Relaxed structures: KLaFeTaO6

The amount of N in KLaFeTaO6 was varied, by putting it in place of one O atom (site 1 of 4) in cells of 20 and 10 atoms. In each cell the atoms and the lattice relaxed.

N substituting for O (site 1 of 4) in KLaFeTaO6 (P4mm), 8.33% N, spin-polarized, not the ground state, relaxed in PBEsol:
20
Lattice="-3.9271 3.9437 0 3.9271 3.9437 0 0 -3.9437 -7.7529" pbc="T T T"
Ta 0 0.053 -7.673
Ta 0 3.891 -7.673
O 0 -0.005 -5.779
O 0 3.948 -5.779
K -1.99 1.972 -5.662
K 1.99 1.972 -5.662
Fe 0 0.018 -3.859
Fe 0 3.926 -3.859
O 0 1.972 -3.802
O -1.964 3.944 -3.719
O 1.964 3.944 -3.719
O 0 5.916 -3.655
La -1.938 1.972 -2.112
La 1.938 1.972 -2.112
O 0 0.132 -1.998
O 0 3.812 -1.998
O -1.964 3.944 -0.16
O 1.964 3.944 -0.16
N 0 5.916 -0.25
O 0 1.972 -0.147

N substituting for O (site 1 of 4) in KLaFeTaO6 (P4mm), 16.7% N, spin-polarized, not the ground state, relaxed in PBEsol:
10
Lattice="0 -3.9287 0 -3.928 0 0 0 0 -7.7581" pbc="T T T"
Ta 0 0 -7.65
O 0 0 -5.751
K -1.964 -1.964 -5.654
Fe 0 0 -3.854
O 0 -1.964 -3.738
O -1.964 0 -3.726
O 0 0 -2.055
La -1.964 -1.964 -2.03
N 0 -1.964 -0.267
O -1.964 0 -0.189
